Relaxed structures: NaLa2TlTe4

In NaLa2TlTe4, every Tl atom was replaced by Rb, Ag, In or Cs. Each began in the structure of NaLa2TlTe4, and the atoms and the lattice relaxed within its symmetry.

NaLa2TlTe4 (P2/m), relaxed in AM05 (VASP):
{"group": "P2/m", "cell": {"a": 7.983, "b": 4.611, "c": 8.225, "beta": 108.98}, "sites": [["La", "1f", 0, 0.5, 0.5], ["La", "1g", 0.5, 0, 0.5], ["Na", "1a", 0, 0, 0], ["Te", "2m", 0.2417, 0, 0.7284], ["Te", "2n", 0.2544, 0.5, 0.2688], ["Tl", "1e", 0.5, 0.5, 0]]}

NaLa2TlTe4 (P2/m), relaxed in vdW-DF3-opt2 (Quantum ESPRESSO):
{"group": "P2/m", "cell": {"a": 8.004, "b": 4.619, "c": 8.185, "beta": 109.1}, "sites": [["La", "1f", 0, 0.5, 0.5], ["La", "1g", 0.5, 0, 0.5], ["Na", "1a", 0, 0, 0], ["Te", "2m", 0.2415, 0, 0.7312], ["Te", "2n", 0.252, 0.5, 0.2649], ["Tl", "1e", 0.5, 0.5, 0]]}

NaLa2TlTe4 (P2/m), relaxed in B3LYP (our DFT code):
{"group": "P2/m", "cell": {"a": 8.213, "b": 4.74, "c": 8.485, "beta": 108.94}, "sites": [["La", "1f", 0, 0.5, 0.5], ["La", "1g", 0.5, 0, 0.5], ["Na", "1a", 0, 0, 0], ["Te", "2m", 0.239, 0, 0.7238], ["Te", "2n", 0.2541, 0.5, 0.2722], ["Tl", "1e", 0.5, 0.5, 0]]}

NaLa2RbTe4 (P2/m), relaxed in PBEsol (our DFT code):
{"group": "P2/m", "cell": {"a": 8.03, "b": 4.64, "c": 8.408, "beta": 108.74}, "sites": [["La", "1f", 0, 0.5, 0.5], ["La", "1g", 0.5, 0, 0.5], ["Na", "1a", 0, 0, 0], ["Rb", "1e", 0.5, 0.5, 0], ["Te", "2m", 0.2358, 0, 0.718], ["Te", "2n", 0.2535, 0.5, 0.2756]]}

NaLa2RbTe4 (P2/m), relaxed in r2SCAN (our DFT code):
{"group": "P2/m", "cell": {"a": 8.156, "b": 4.709, "c": 8.523, "beta": 108.75}, "sites": [["La", "1f", 0, 0.5, 0.5], ["La", "1g", 0.5, 0, 0.5], ["Na", "1a", 0, 0, 0], ["Rb", "1e", 0.5, 0.5, 0], ["Te", "2m", 0.2355, 0, 0.718], ["Te", "2n", 0.2532, 0.5, 0.2756]]}

NaLa2RbTe4 (P2/m), relaxed in B3LYP (our DFT code):
{"group": "P2/m", "cell": {"a": 8.266, "b": 4.77, "c": 8.677, "beta": 108.7}, "sites": [["La", "1f", 0, 0.5, 0.5], ["La", "1g", 0.5, 0, 0.5], ["Na", "1a", 0, 0, 0], ["Rb", "1e", 0.5, 0.5, 0], ["Te", "2m", 0.2353, 0, 0.7156], ["Te", "2n", 0.2543, 0.5, 0.2782]]}

NaLa2AgTe4 (P2/m), unstable to distortion according to a learned potential, relaxed in PBEsol (our DFT code):
{"group": "P2/m", "cell": {"a": 7.446, "b": 4.568, "c": 7.912, "beta": 111.24}, "sites": [["Ag", "1f", 0, 0.5, 0.5], ["La", "1e", 0.5, 0.5, 0], ["La", "1g", 0.5, 0, 0.5], ["Na", "1a", 0, 0, 0], ["Te", "2m", 0.237, 0, 0.7393], ["Te", "2n", 0.2449, 0.5, 0.2506]]}

NaLa2AgTe4 (P2/m), unstable to distortion according to a learned potential, relaxed in r2SCAN (our DFT code):
{"group": "P2/m", "cell": {"a": 7.661, "b": 4.623, "c": 8.013, "beta": 110.85}, "sites": [["Ag", "1f", 0, 0.5, 0.5], ["La", "1e", 0.5, 0.5, 0], ["La", "1g", 0.5, 0, 0.5], ["Na", "1a", 0, 0, 0], ["Te", "2m", 0.2418, 0, 0.7423], ["Te", "2n", 0.248, 0.5, 0.2505]]}

NaLa2AgTe4 (P2/m), unstable to distortion according to a learned potential, relaxed in B3LYP (our DFT code):
{"group": "P2/m", "cell": {"a": 7.947, "b": 4.671, "c": 8.15, "beta": 111.54}, "sites": [["Ag", "1f", 0, 0.5, 0.5], ["La", "1e", 0.5, 0.5, 0], ["La", "1g", 0.5, 0, 0.5], ["Na", "1a", 0, 0, 0], ["Te", "2m", 0.2476, 0, 0.7411], ["Te", "2n", 0.256, 0.5, 0.2466]]}

NaLa2InTe4 (P2/m), relaxed in PBEsol (our DFT code):
{"group": "P2/m", "cell": {"a": 7.887, "b": 4.558, "c": 8.149, "beta": 108.93}, "sites": [["In", "1e", 0.5, 0.5, 0], ["La", "1f", 0, 0.5, 0.5], ["La", "1g", 0.5, 0, 0.5], ["Na", "1a", 0, 0, 0], ["Te", "2m", 0.2458, 0, 0.7353], ["Te", "2n", 0.2544, 0.5, 0.2629]]}

NaLa2InTe4 (P2/m), relaxed in r2SCAN (our DFT code):
{"group": "P2/m", "cell": {"a": 8.044, "b": 4.644, "c": 8.26, "beta": 109.03}, "sites": [["In", "1e", 0.5, 0.5, 0], ["La", "1f", 0, 0.5, 0.5], ["La", "1g", 0.5, 0, 0.5], ["Na", "1a", 0, 0, 0], ["Te", "2m", 0.2438, 0, 0.7328], ["Te", "2n", 0.2537, 0.5, 0.2646]]}

NaLa2InTe4 (P2/m), relaxed in B3LYP (our DFT code):
{"group": "P2/m", "cell": {"a": 8.187, "b": 4.726, "c": 8.465, "beta": 108.95}, "sites": [["In", "1e", 0.5, 0.5, 0], ["La", "1f", 0, 0.5, 0.5], ["La", "1g", 0.5, 0, 0.5], ["Na", "1a", 0, 0, 0], ["Te", "2m", 0.2407, 0, 0.7261], ["Te", "2n", 0.2543, 0.5, 0.2706]]}

NaLa2CsTe4 (P2/m), relaxed in PBEsol (our DFT code):
{"group": "P2/m", "cell": {"a": 8.065, "b": 4.654, "c": 8.705, "beta": 108.37}, "sites": [["Cs", "1e", 0.5, 0.5, 0], ["La", "1f", 0, 0.5, 0.5], ["La", "1g", 0.5, 0, 0.5], ["Na", "1a", 0, 0, 0], ["Te", "2m", 0.2328, 0, 0.7075], ["Te", "2n", 0.2541, 0.5, 0.2829]]}

NaLa2CsTe4 (P2/m), relaxed in r2SCAN (our DFT code):
{"group": "P2/m", "cell": {"a": 8.202, "b": 4.729, "c": 8.837, "beta": 108.4}, "sites": [["Cs", "1e", 0.5, 0.5, 0], ["La", "1f", 0, 0.5, 0.5], ["La", "1g", 0.5, 0, 0.5], ["Na", "1a", 0, 0, 0], ["Te", "2m", 0.2321, 0, 0.7067], ["Te", "2n", 0.2537, 0.5, 0.2834]]}

NaLa2CsTe4 (P2/m), relaxed in AM05 (VASP):
{"group": "P2/m", "cell": {"a": 8.113, "b": 4.681, "c": 8.787, "beta": 108.36}, "sites": [["Cs", "1e", 0.5, 0.5, 0], ["La", "1f", 0, 0.5, 0.5], ["La", "1g", 0.5, 0, 0.5], ["Na", "1a", 0, 0, 0], ["Te", "2m", 0.2322, 0, 0.7047], ["Te", "2n", 0.255, 0.5, 0.2856]]}

NaLa2CsTe4 (P2/m), relaxed in vdW-DF3-opt2 (Quantum ESPRESSO):
{"group": "P2/m", "cell": {"a": 8.108, "b": 4.675, "c": 8.715, "beta": 108.39}, "sites": [["Cs", "1e", 0.5, 0.5, 0], ["La", "1f", 0, 0.5, 0.5], ["La", "1g", 0.5, 0, 0.5], ["Na", "1a", 0, 0, 0], ["Te", "2m", 0.2325, 0, 0.7095], ["Te", "2n", 0.2527, 0.5, 0.2806]]}

NaLa2CsTe4 (P2/m), relaxed in B3LYP (our DFT code):
{"group": "P2/m", "cell": {"a": 8.318, "b": 4.796, "c": 8.978, "beta": 108.49}, "sites": [["Cs", "1e", 0.5, 0.5, 0], ["La", "1f", 0, 0.5, 0.5], ["La", "1g", 0.5, 0, 0.5], ["Na", "1a", 0, 0, 0], ["Te", "2m", 0.2323, 0, 0.7046], ["Te", "2n", 0.2543, 0.5, 0.2854]]}

NaLa2CsTe4 (P2/m), held on the lattice of NaLa2TlTe4, relaxed in HSE06 (our DFT code):
{"group": "P2/m", "cell": {"a": 8.057, "b": 4.652, "c": 8.314, "beta": 108.93}, "sites": [["Cs", "1e", 0.5, 0.5, 0], ["La", "1f", 0, 0.5, 0.5], ["La", "1g", 0.5, 0, 0.5], ["Na", "1a", 0, 0, 0], ["Te", "2m", 0.2317, 0, 0.7156], ["Te", "2n", 0.2493, 0.5, 0.2738]]}

NaLa2CsTe4 (P2/m), held on the lattice of NaLa2TlTe4, relaxed in PBEsol (our DFT code):
{"group": "P2/m", "cell": {"a": 7.945, "b": 4.589, "c": 8.151, "beta": 109.05}, "sites": [["Cs", "1e", 0.5, 0.5, 0], ["La", "1f", 0, 0.5, 0.5], ["La", "1g", 0.5, 0, 0.5], ["Na", "1a", 0, 0, 0], ["Te", "2m", 0.232, 0, 0.717], ["Te", "2n", 0.2485, 0.5, 0.2719]]}

NaLa2CsTe4 (P2/m), held on the lattice of NaLa2TlTe4, relaxed in r2SCAN (our DFT code):
{"group": "P2/m", "cell": {"a": 8.09, "b": 4.668, "c": 8.285, "beta": 109.06}, "sites": [["Cs", "1e", 0.5, 0.5, 0], ["La", "1f", 0, 0.5, 0.5], ["La", "1g", 0.5, 0, 0.5], ["Na", "1a", 0, 0, 0], ["Te", "2m", 0.2312, 0, 0.716], ["Te", "2n", 0.2484, 0.5, 0.2729]]}

NaLa2CsTe4 (P2/m), held on the lattice of NaLa2TlTe4, relaxed in B3LYP (our DFT code):
{"group": "P2/m", "cell": {"a": 8.213, "b": 4.741, "c": 8.484, "beta": 108.96}, "sites": [["Cs", "1e", 0.5, 0.5, 0], ["La", "1f", 0, 0.5, 0.5], ["La", "1g", 0.5, 0, 0.5], ["Na", "1a", 0, 0, 0], ["Te", "2m", 0.2314, 0, 0.7132], ["Te", "2n", 0.2503, 0.5, 0.2764]]}
